Relaxed structures: NbCrN

The amount of V in NbCrN was varied, by putting it in place of one Nb atom in cells of 24 and 12 atoms. In each cell the atoms and the lattice relaxed.

V substituting for Nb in NbCrN (P4/nmm), 12.5% V, relaxed in r2SCAN:
{"group": "I4mm", "cell": {"a": 5.98, "c": 14.666}, "sites": [["Cr", "2a", 0, 0, 0.0423], ["Cr", "2a", 0, 0, 0.5423], ["Cr", "4b", 0, 0.5, 0.042], ["Cr", "8c", 0.2478, 0.2478, 0.4565], ["N", "2a", 0, 0, 0.1823], ["N", "2a", 0, 0, 0.6818], ["N", "4b", 0, 0.5, 0.1811], ["N", "8c", 0.2439, 0.2439, 0.3194], ["Nb", "2a", 0, 0, 0.8386], ["Nb", "4b", 0, 0.5, 0.3385], ["Nb", "8c", 0.2483, 0.2483, 0.1614], ["V", "2a", 0, 0, 0.3404]]}

V substituting for Nb in NbCrN (P4/nmm), 12.5% V, relaxed in PBEsol:
{"group": "I4mm", "cell": {"a": 5.96, "c": 14.496}, "sites": [["Cr", "2a", 0, 0, 0.0427], ["Cr", "2a", 0, 0, 0.5425], ["Cr", "4b", 0, 0.5, 0.0423], ["Cr", "8c", 0.2478, 0.2478, 0.4563], ["N", "2a", 0, 0, 0.1824], ["N", "2a", 0, 0, 0.6807], ["N", "4b", 0, 0.5, 0.1804], ["N", "8c", 0.2433, 0.2433, 0.32], ["Nb", "2a", 0, 0, 0.8364], ["Nb", "4b", 0, 0.5, 0.3367], ["Nb", "8c", 0.2482, 0.2482, 0.1633], ["V", "2a", 0, 0, 0.3381]]}

V substituting for Nb in NbCrN (P4/nmm), 12.5% V, relaxed in HSE06:
{"group": "I4mm", "cell": {"a": 5.932, "c": 14.6}, "sites": [["Cr", "2a", 0, 0, 0.042], ["Cr", "2a", 0, 0, 0.5421], ["Cr", "4b", 0, 0.5, 0.0415], ["Cr", "8c", 0.2474, 0.2474, 0.4567], ["N", "2a", 0, 0, 0.1826], ["N", "2a", 0, 0, 0.6826], ["N", "4b", 0, 0.5, 0.1815], ["N", "8c", 0.2435, 0.2435, 0.3189], ["Nb", "2a", 0, 0, 0.8388], ["Nb", "4b", 0, 0.5, 0.3385], ["Nb", "8c", 0.2482, 0.2482, 0.1612], ["V", "2a", 0, 0, 0.3419]]}

V substituting for Nb in NbCrN (P4/nmm), 25% V, relaxed in r2SCAN:
12
Lattice="2.9753 2.9753 0 2.9753 -2.9753 0 2.9753 0 -7.2933" pbc="T T T"
Cr 4.463 0 -6.682
Cr 7.438 0 -6.691
Nb 5.951 -1.488 -4.929
Nb 5.951 1.488 -4.929
N 7.438 0 -4.653
N 4.463 0 -4.621
N 2.975 -1.488 -2.628
N 2.975 1.488 -2.628
Nb 1.488 0 -2.367
V 4.463 0 -2.339
Cr 2.975 -1.488 -0.647
Cr 2.975 1.488 -0.647

V substituting for Nb in NbCrN (P4/nmm), 25% V, relaxed in PBEsol:
12
Lattice="2.9653 2.9653 0 2.9653 -2.9653 0 2.9653 0 -7.2128" pbc="T T T"
Cr 4.448 0 -6.6
Cr 7.413 0 -6.614
Nb 5.931 -1.483 -4.848
Nb 5.931 1.483 -4.848
N 4.448 0 -4.571
N 7.413 0 -4.614
N 2.965 -1.483 -2.593
N 2.965 1.483 -2.593
Nb 1.483 0 -2.363
V 4.448 0 -2.35
Cr 2.965 -1.483 -0.642
Cr 2.965 1.483 -0.642

V substituting for Nb in NbCrN (P4/nmm), 25% V, relaxed in HSE06:
12
Lattice="2.951 2.951 0 2.951 -2.951 0 2.951 0 -7.2622" pbc="T T T"
Cr 4.426 0 -6.667
Cr 7.377 0 -6.664
Nb 5.902 -1.475 -4.91
Nb 5.902 1.475 -4.91
N 4.426 0 -4.601
N 7.377 0 -4.624
N 2.951 -1.475 -2.625
N 2.951 1.475 -2.625
Nb 1.475 0 -2.36
V 4.426 0 -2.307
Cr 2.951 -1.475 -0.641
Cr 2.951 1.475 -0.641
